Relaxed structures: CuGeF4

In CuGeF4 at 3 GPa, every Cu atom was replaced by Cr, Co or Ni. Each began in the structure of CuGeF4, and the atoms and the lattice relaxed at 3 GPa within its symmetry.

CuGeF4 (C2/c), at 3 GPa, spin-polarized, relaxed in HSE06:
{"group": "C2/c", "cell": {"a": 7.029, "b": 11.062, "c": 5.038, "beta": 127.37}, "sites": [["Cu", "4e", 0, 0.0668, 0.75], ["F", "8f", 0.1358, 0.2121, 0.6102], ["F", "8f", 0.219, 0.0462, 0.2074], ["Ge", "4e", 0, 0.337, 0.25]]}

CuGeF4 (C2/c), at 3 GPa, spin-polarized, relaxed in r2SCAN+rVV10:
{"group": "C2/c", "cell": {"a": 6.847, "b": 10.899, "c": 4.952, "beta": 126.72}, "sites": [["Cu", "4e", 0, 0.0683, 0.75], ["F", "8f", 0.136, 0.213, 0.6144], ["F", "8f", 0.2242, 0.0485, 0.2106], ["Ge", "4e", 0, 0.3407, 0.25]]}

CrGeF4 (C2/c), at 3 GPa, spin-polarized, relaxed in HSE06:
{"group": "C2/c", "cell": {"a": 7.247, "b": 11.038, "c": 5.316, "beta": 129.69}, "sites": [["Cr", "4e", 0, 0.0671, 0.75], ["F", "8f", 0.136, 0.2127, 0.5998], ["F", "8f", 0.2279, 0.0416, 0.2193], ["Ge", "4e", 0, 0.3389, 0.25]]}

CrGeF4 (C2/c), at 3 GPa, spin-polarized, relaxed in PBEsol:
{"group": "C2/c", "cell": {"a": 7.095, "b": 10.897, "c": 5.218, "beta": 129.52}, "sites": [["Cr", "4e", 0, 0.0698, 0.75], ["F", "8f", 0.1428, 0.2101, 0.6168], ["F", "8f", 0.2336, 0.0427, 0.2244], ["Ge", "4e", 0, 0.343, 0.25]]}

CrGeF4 (C2/c), at 3 GPa, spin-polarized, relaxed in r2SCAN:
{"group": "C2/c", "cell": {"a": 7.135, "b": 10.945, "c": 5.269, "beta": 129.1}, "sites": [["Cr", "4e", 0, 0.0684, 0.75], ["F", "8f", 0.1342, 0.2129, 0.6004], ["F", "8f", 0.2291, 0.0428, 0.2187], ["Ge", "4e", 0, 0.3405, 0.25]]}

CrGeF4 (C2/c), at 3 GPa, spin-polarized, relaxed in r2SCAN+rVV10:
{"group": "C2/c", "cell": {"a": 7.068, "b": 10.877, "c": 5.239, "beta": 129.01}, "sites": [["Cr", "4e", 0, 0.0696, 0.75], ["F", "8f", 0.1356, 0.2132, 0.6038], ["F", "8f", 0.2312, 0.0435, 0.2203], ["Ge", "4e", 0, 0.3424, 0.25]]}

CoGeF4 (C2/c), at 3 GPa, spin-polarized, relaxed in HSE06:
{"group": "C2/c", "cell": {"a": 7.032, "b": 10.83, "c": 5.102, "beta": 129.12}, "sites": [["Co", "4e", 0, 0.0861, 0.75], ["F", "8f", 0.148, 0.2161, 0.6344], ["F", "8f", 0.2266, 0.0325, 0.2312], ["Ge", "4e", 0, 0.3527, 0.25]]}

CoGeF4 (C2/c), at 3 GPa, spin-polarized, relaxed in PBEsol:
{"group": "C2/c", "cell": {"a": 6.929, "b": 10.73, "c": 5.064, "beta": 129.36}, "sites": [["Co", "4e", 0, 0.0875, 0.75], ["F", "8f", 0.1522, 0.2159, 0.6429], ["F", "8f", 0.2304, 0.0317, 0.231], ["Ge", "4e", 0, 0.3561, 0.25]]}

CoGeF4 (C2/c), at 3 GPa, spin-polarized, relaxed in r2SCAN:
{"group": "C2/c", "cell": {"a": 6.989, "b": 10.741, "c": 5.074, "beta": 128.91}, "sites": [["Co", "4e", 0, 0.0865, 0.75], ["F", "8f", 0.1477, 0.2171, 0.6344], ["F", "8f", 0.2252, 0.033, 0.2297], ["Ge", "4e", 0, 0.3534, 0.25]]}

CoGeF4 (C2/c), at 3 GPa, spin-polarized, relaxed in r2SCAN+rVV10:
{"group": "C2/c", "cell": {"a": 6.956, "b": 10.682, "c": 5.056, "beta": 128.99}, "sites": [["Co", "4e", 0, 0.0879, 0.75], ["F", "8f", 0.1504, 0.218, 0.6391], ["F", "8f", 0.2261, 0.0327, 0.2304], ["Ge", "4e", 0, 0.3551, 0.25]]}

NiGeF4 (C2/c), at 3 GPa, spin-polarized, relaxed in HSE06:
{"group": "C2/c", "cell": {"a": 6.896, "b": 10.794, "c": 4.997, "beta": 126.77}, "sites": [["F", "8f", 0.1481, 0.2126, 0.6395], ["F", "8f", 0.2154, 0.0438, 0.2344], ["Ge", "4e", 0, 0.3455, 0.25], ["Ni", "4e", 0, 0.0773, 0.75]]}

NiGeF4 (C2/c), at 3 GPa, spin-polarized, relaxed in PBEsol:
{"group": "C2/c", "cell": {"a": 6.781, "b": 10.67, "c": 4.97, "beta": 126.88}, "sites": [["F", "8f", 0.1515, 0.2123, 0.6476], ["F", "8f", 0.2198, 0.0438, 0.2372], ["Ge", "4e", 0, 0.3492, 0.25], ["Ni", "4e", 0, 0.0777, 0.75]]}

NiGeF4 (C2/c), at 3 GPa, spin-polarized, relaxed in r2SCAN:
{"group": "C2/c", "cell": {"a": 6.828, "b": 10.7, "c": 4.953, "beta": 126.13}, "sites": [["F", "8f", 0.1481, 0.214, 0.6407], ["F", "8f", 0.2139, 0.0454, 0.2332], ["Ge", "4e", 0, 0.3464, 0.25], ["Ni", "4e", 0, 0.0775, 0.75]]}

NiGeF4 (C2/c), at 3 GPa, spin-polarized, relaxed in r2SCAN+rVV10:
{"group": "C2/c", "cell": {"a": 6.782, "b": 10.637, "c": 4.934, "beta": 126.04}, "sites": [["F", "8f", 0.1496, 0.2146, 0.6436], ["F", "8f", 0.215, 0.0457, 0.2338], ["Ge", "4e", 0, 0.3481, 0.25], ["Ni", "4e", 0, 0.0782, 0.75]]}
